Crystal record: SbFeO2S (Pmm2)

This crystal was modelled from BiFeO2S (Pmm2; itself made from BiFeO3 by substitution) by replacing Bi by Sb.

Structure relaxed by rev-vdW-DF2 in the program VASP.

Computing times, on virtual CPUs of a shared server
Method | k-points | One run
rev-vdW-DF2 (VASP) | 9×11×8 | 2.8 min on 6 CPUs
One run is the wall time to compute the 5-atom cell from scratch, at fixed geometry with those k-points, plus any analysis of its bands, orbitals and charges, which differs between methods.

A machine-learned potential finds that this structure, once disturbed, distorts and gains at least 329 meV per atom. The density of states is a broadened average over interpolated bands, and can be 20% or more from the value at the Fermi level itself. The formation energy's elemental references include the S8 molecule. Bulk SbFeO2S was computed with parallel spins. At its relaxed geometry under rev-vdW-DF2, one antiparallel start ends about 50 meV per magnetic atom higher, and no other order was tried.

Property | rev-vdW-DF2
Formation energy (eV/atom) | −0.714
Spin moment per atom (μB) | 0.63
Volume per atom (Å³) | 15.04
Density of states at E_F (states/eV per atom) | 0.41

It has no band gap in rev-vdW-DF2, and the states at the Fermi level are mainly Fe d.

The crystal is orthorhombic (Pmm2). Its primitive cell in POSCAR format:
SbFeO2S
1.0
4.257 0 0
0 3.5324 0
0 0 5.001
O S Fe Sb
2 1 1 1
Direct
0 0 0.8358
0 0.5 0.2646
0.5 0 0.4087
0 0 0.4881
0.5 0.5 0.0448